Relaxed structures: In2AsSb

In In2AsSb, one As atom in 8 was replaced by N, Si or S. All runs used one cell of 32 atoms, in which the atoms and the lattice relaxed.

In2AsSb (P4/nmm), relaxed in r2SCAN:
{"group": "P4/nmm", "origin": 2, "cell": {"a": 5.788, "c": 6.391}, "sites": [["As", "2c", 0.25, 0.25, 0.4482], ["In", "2a", 0.25, 0.75, 0], ["In", "2b", 0.25, 0.75, 0.5], ["Sb", "2c", 0.25, 0.25, 0.8596]]}

In2AsSb (P4/nmm), relaxed in PBEsol:
{"group": "P4/nmm", "origin": 2, "cell": {"a": 5.735, "c": 6.201}, "sites": [["As", "2c", 0.25, 0.25, 0.4277], ["In", "2a", 0.25, 0.75, 0], ["In", "2b", 0.25, 0.75, 0.5], ["Sb", "2c", 0.25, 0.25, 0.8577]]}

In2AsSb (P4/nmm), relaxed in r2SCAN+D3(BJ)-ATM:
{"group": "P4/nmm", "origin": 2, "cell": {"a": 5.762, "c": 6.307}, "sites": [["As", "2c", 0.25, 0.25, 0.4436], ["In", "2a", 0.25, 0.75, 0], ["In", "2b", 0.25, 0.75, 0.5], ["Sb", "2c", 0.25, 0.25, 0.8604]]}

In2AsSb (P4/nmm), relaxed in HSE06:
{"group": "P4/nmm", "origin": 2, "cell": {"a": 5.761, "c": 6.417}, "sites": [["As", "2c", 0.25, 0.25, 0.4427], ["In", "2a", 0.25, 0.75, 0], ["In", "2b", 0.25, 0.75, 0.5], ["Sb", "2c", 0.25, 0.25, 0.8523]]}

In2AsSb (P4/nmm), relaxed in HISS:
{"group": "P4/nmm", "origin": 2, "cell": {"a": 5.735, "c": 6.42}, "sites": [["As", "2c", 0.25, 0.25, 0.4489], ["In", "2a", 0.25, 0.75, 0], ["In", "2b", 0.25, 0.75, 0.5], ["Sb", "2c", 0.25, 0.25, 0.8547]]}

N substituting for As in In2AsSb (P4/nmm), 1 in 8, relaxed in r2SCAN:
{"group": "I4mm", "cell": {"a": 11.421, "c": 12.932}, "sites": [["As", "2a", 0, 0, 0.2738], ["As", "4b", 0, 0.5, 0.2763], ["As", "8c", 0.2447, 0.2447, 0.7244], ["In", "8d", 0, 0.2203, 0.7616], ["In", "8d", 0, 0.249, 0.9943], ["In", "8d", 0, 0.2505, 0.5069], ["In", "8d", 0, 0.2536, 0.2423], ["N", "2a", 0, 0, 0.7425], ["Sb", "2a", 0, 0, 0.0703], ["Sb", "2a", 0, 0, 0.5817], ["Sb", "4b", 0, 0.5, 0.0748], ["Sb", "8c", 0.2429, 0.2429, 0.428]]}

N substituting for As in In2AsSb (P4/nmm), 1 in 8, relaxed in PBEsol:
{"group": "I4mm", "cell": {"a": 11.341, "c": 12.476}, "sites": [["As", "2a", 0, 0, 0.2872], ["As", "4b", 0, 0.5, 0.2897], ["As", "8c", 0.246, 0.246, 0.7121], ["In", "8d", 0, 0.2196, 0.7573], ["In", "8d", 0, 0.2504, 0.9984], ["In", "8d", 0, 0.2523, 0.5037], ["In", "8d", 0, 0.2529, 0.249], ["N", "2a", 0, 0, 0.7409], ["Sb", "2a", 0, 0, 0.0749], ["Sb", "2a", 0, 0, 0.5725], ["Sb", "4b", 0, 0.5, 0.0784], ["Sb", "8c", 0.2478, 0.2478, 0.4265]]}

N substituting for As in In2AsSb (P4/nmm), 1 in 8, relaxed in r2SCAN+D3(BJ)-ATM:
{"group": "I4mm", "cell": {"a": 11.377, "c": 12.73}, "sites": [["As", "2a", 0, 0, 0.2775], ["As", "4b", 0, 0.5, 0.2797], ["As", "8c", 0.2449, 0.2449, 0.7216], ["In", "8d", 0, 0.2201, 0.7602], ["In", "8d", 0, 0.2492, 0.9953], ["In", "8d", 0, 0.2509, 0.5057], ["In", "8d", 0, 0.2535, 0.244], ["N", "2a", 0, 0, 0.7423], ["Sb", "2a", 0, 0, 0.0709], ["Sb", "2a", 0, 0, 0.5787], ["Sb", "4b", 0, 0.5, 0.0751], ["Sb", "8c", 0.2442, 0.2442, 0.4284]]}

N substituting for As in In2AsSb (P4/nmm), 1 in 8, relaxed in HSE06:
{"group": "I4mm", "cell": {"a": 11.364, "c": 12.982}, "sites": [["As", "2a", 0, 0, 0.2761], ["As", "4b", 0, 0.5, 0.2775], ["As", "8c", 0.2433, 0.2433, 0.7214], ["In", "8d", 0, 0.2195, 0.7642], ["In", "8d", 0, 0.2488, 0.9948], ["In", "8d", 0, 0.2507, 0.5066], ["In", "8d", 0, 0.2535, 0.2426], ["N", "2a", 0, 0, 0.7424], ["Sb", "2a", 0, 0, 0.0736], ["Sb", "2a", 0, 0, 0.5833], ["Sb", "4b", 0, 0.5, 0.0772], ["Sb", "8c", 0.2421, 0.2421, 0.4242]]}

Si substituting for As in In2AsSb (P4/nmm), 1 in 8, relaxed in r2SCAN:
{"group": "I4mm", "cell": {"a": 11.527, "c": 12.859}, "sites": [["As", "2a", 0, 0, 0.275], ["As", "4b", 0, 0.5, 0.2752], ["As", "8c", 0.2497, 0.2497, 0.2232], ["In", "8d", 0, 0.245, 0.7514], ["In", "8d", 0, 0.2491, 0.5009], ["In", "8d", 0, 0.2498, 0.9999], ["In", "8d", 0, 0.2502, 0.25], ["Sb", "2a", 0, 0, 0.0701], ["Sb", "2a", 0, 0, 0.5735], ["Sb", "4b", 0, 0.5, 0.0706], ["Sb", "8c", 0.2495, 0.2495, 0.4278], ["Si", "2a", 0, 0, 0.7773]]}

Si substituting for As in In2AsSb (P4/nmm), 1 in 8, relaxed in PBEsol:
{"group": "I4mm", "cell": {"a": 11.431, "c": 12.424}, "sites": [["As", "2a", 0, 0, 0.2845], ["As", "4b", 0, 0.5, 0.2856], ["As", "8c", 0.2496, 0.2496, 0.212], ["In", "8d", 0, 0.2455, 0.751], ["In", "8d", 0, 0.2488, 0.5013], ["In", "8d", 0, 0.2499, 0.9994], ["In", "8d", 0, 0.2501, 0.25], ["Sb", "2a", 0, 0, 0.0693], ["Sb", "2a", 0, 0, 0.5776], ["Sb", "4b", 0, 0.5, 0.0709], ["Sb", "8c", 0.2492, 0.2492, 0.4271], ["Si", "2a", 0, 0, 0.792]]}

Si substituting for As in In2AsSb (P4/nmm), 1 in 8, relaxed in r2SCAN+D3(BJ)-ATM:
{"group": "I4mm", "cell": {"a": 11.477, "c": 12.679}, "sites": [["As", "2a", 0, 0, 0.2773], ["As", "4b", 0, 0.5, 0.2778], ["As", "8c", 0.2496, 0.2496, 0.2207], ["In", "8d", 0, 0.2451, 0.7511], ["In", "8d", 0, 0.2491, 0.5009], ["In", "8d", 0, 0.2497, 0.9998], ["In", "8d", 0, 0.2502, 0.25], ["Sb", "2a", 0, 0, 0.0694], ["Sb", "2a", 0, 0, 0.5738], ["Sb", "4b", 0, 0.5, 0.0702], ["Sb", "8c", 0.2494, 0.2494, 0.4282], ["Si", "2a", 0, 0, 0.7805]]}

Si substituting for As in In2AsSb (P4/nmm), 1 in 8, relaxed in HSE06:
{"group": "I4mm", "cell": {"a": 11.476, "c": 12.887}, "sites": [["As", "2a", 0, 0, 0.2772], ["As", "4b", 0, 0.5, 0.2779], ["As", "8c", 0.2497, 0.2497, 0.2203], ["In", "8d", 0, 0.2451, 0.7513], ["In", "8d", 0, 0.2488, 0.501], ["In", "8d", 0, 0.2498, 0.9997], ["In", "8d", 0, 0.2503, 0.25], ["Sb", "2a", 0, 0, 0.0729], ["Sb", "2a", 0, 0, 0.5779], ["Sb", "4b", 0, 0.5, 0.0737], ["Sb", "8c", 0.2494, 0.2494, 0.4244], ["Si", "2a", 0, 0, 0.7818]]}

S substituting for As in In2AsSb (P4/nmm), 1 in 8, relaxed in r2SCAN:
{"group": "I4mm", "cell": {"a": 11.602, "c": 12.728}, "sites": [["As", "2a", 0, 0, 0.2749], ["As", "4b", 0, 0.5, 0.2754], ["As", "8c", 0.2467, 0.2467, 0.7263], ["In", "8d", 0, 0.2491, 0.997], ["In", "8d", 0, 0.2507, 0.2455], ["In", "8d", 0, 0.2508, 0.5026], ["In", "8d", 0, 0.2526, 0.7555], ["S", "2a", 0, 0, 0.7609], ["Sb", "2a", 0, 0, 0.0681], ["Sb", "2a", 0, 0, 0.568], ["Sb", "4b", 0, 0.5, 0.0697], ["Sb", "8c", 0.2463, 0.2463, 0.4327]]}

S substituting for As in In2AsSb (P4/nmm), 1 in 8, relaxed in PBEsol:
{"group": "I4mm", "cell": {"a": 11.492, "c": 12.369}, "sites": [["As", "2a", 0, 0, 0.287], ["As", "4b", 0, 0.5, 0.2876], ["As", "8c", 0.2473, 0.2473, 0.7162], ["In", "8d", 0, 0.2496, 0.9993], ["In", "8d", 0, 0.251, 0.2483], ["In", "8d", 0, 0.2514, 0.5004], ["In", "8d", 0, 0.2514, 0.7521], ["S", "2a", 0, 0, 0.7652], ["Sb", "2a", 0, 0, 0.0718], ["Sb", "2a", 0, 0, 0.5637], ["Sb", "4b", 0, 0.5, 0.0724], ["Sb", "8c", 0.2492, 0.2492, 0.4318]]}

S substituting for As in In2AsSb (P4/nmm), 1 in 8, relaxed in r2SCAN+D3(BJ)-ATM:
{"group": "I4mm", "cell": {"a": 11.552, "c": 12.561}, "sites": [["As", "2a", 0, 0, 0.2776], ["As", "4b", 0, 0.5, 0.2781], ["As", "8c", 0.2468, 0.2468, 0.7238], ["In", "8d", 0, 0.2492, 0.9976], ["In", "8d", 0, 0.2507, 0.2462], ["In", "8d", 0, 0.2508, 0.5021], ["In", "8d", 0, 0.2526, 0.7545], ["S", "2a", 0, 0, 0.7627], ["Sb", "2a", 0, 0, 0.0681], ["Sb", "2a", 0, 0, 0.5669], ["Sb", "4b", 0, 0.5, 0.0695], ["Sb", "8c", 0.2471, 0.2471, 0.4332]]}

S substituting for As in In2AsSb (P4/nmm), 1 in 8, relaxed in HSE06:
{"group": "I4mm", "cell": {"a": 11.543, "c": 12.812}, "sites": [["As", "2a", 0, 0, 0.277], ["As", "4b", 0, 0.5, 0.2775], ["As", "8c", 0.2451, 0.2451, 0.7237], ["In", "8d", 0, 0.2489, 0.9969], ["In", "8d", 0, 0.2505, 0.2441], ["In", "8d", 0, 0.2514, 0.5031], ["In", "8d", 0, 0.2524, 0.7582], ["S", "2a", 0, 0, 0.7603], ["Sb", "2a", 0, 0, 0.0716], ["Sb", "2a", 0, 0, 0.57], ["Sb", "4b", 0, 0.5, 0.0731], ["Sb", "8c", 0.2449, 0.2449, 0.429]]}

S substituting for As in In2AsSb (P4/nmm), 1 in 8, relaxed in HISS:
{"group": "I4mm", "cell": {"a": 11.454, "c": 13.075}, "sites": [["As", "2a", 0, 0, 0.2667], ["As", "4b", 0, 0.5, 0.2683], ["As", "8c", 0.2426, 0.2426, 0.7303], ["In", "8d", 0, 0.2488, 0.9958], ["In", "8d", 0, 0.2503, 0.504], ["In", "8d", 0, 0.2505, 0.2346], ["In", "8d", 0, 0.2529, 0.7693], ["S", "2a", 0, 0, 0.76], ["Sb", "2a", 0, 0, 0.0668], ["Sb", "2a", 0, 0, 0.576], ["Sb", "4b", 0, 0.5, 0.0703], ["Sb", "8c", 0.2405, 0.2405, 0.4293]]}
